Relaxed structures: CdTe

In CdTe, a fraction x of the Cd atoms was replaced by Hg. Every composition used one cell of 8 atoms with 4 of these sites, and the atoms and the lattice relaxed.

CdTe (F-43m), relaxed in BLYP (VASP):
{"group": "F-43m", "cell": {"a": 6.77}, "sites": [["Cd", "4a", 0, 0, 0], ["Te", "4c", 0.25, 0.25, 0.25]]}

Cd3HgTe4 (P-43m), relaxed in optB88-vdW (CP2K):
{"group": "P-43m", "cell": {"a": 6.65}, "sites": [["Cd", "3c", 0, 0.5, 0.5], ["Hg", "1a", 0, 0, 0], ["Te", "4e", 0.2516, 0.2516, 0.2516]]}

CdHgTe2 (P-4m2), relaxed in BLYP (VASP):
{"group": "P-4m2", "cell": {"a": 4.817, "c": 6.81}, "sites": [["Cd", "1c", 0.5, 0.5, 0.5], ["Hg", "1a", 0, 0, 0], ["Te", "2g", 0, 0.5, 0.7468]]}

CdHg3Te4 (P-43m), relaxed in optB88-vdW (CP2K):
{"group": "P-43m", "cell": {"a": 6.679}, "sites": [["Cd", "1b", 0.5, 0.5, 0.5], ["Hg", "3d", 0, 0, 0.5], ["Te", "4e", 0.2513, 0.2513, 0.7487]]}

HgTe (F-43m), relaxed in BLYP (VASP):
{"group": "F-43m", "cell": {"a": 6.849}, "sites": [["Hg", "4a", 0, 0, 0], ["Te", "4c", 0.25, 0.25, 0.25]]}
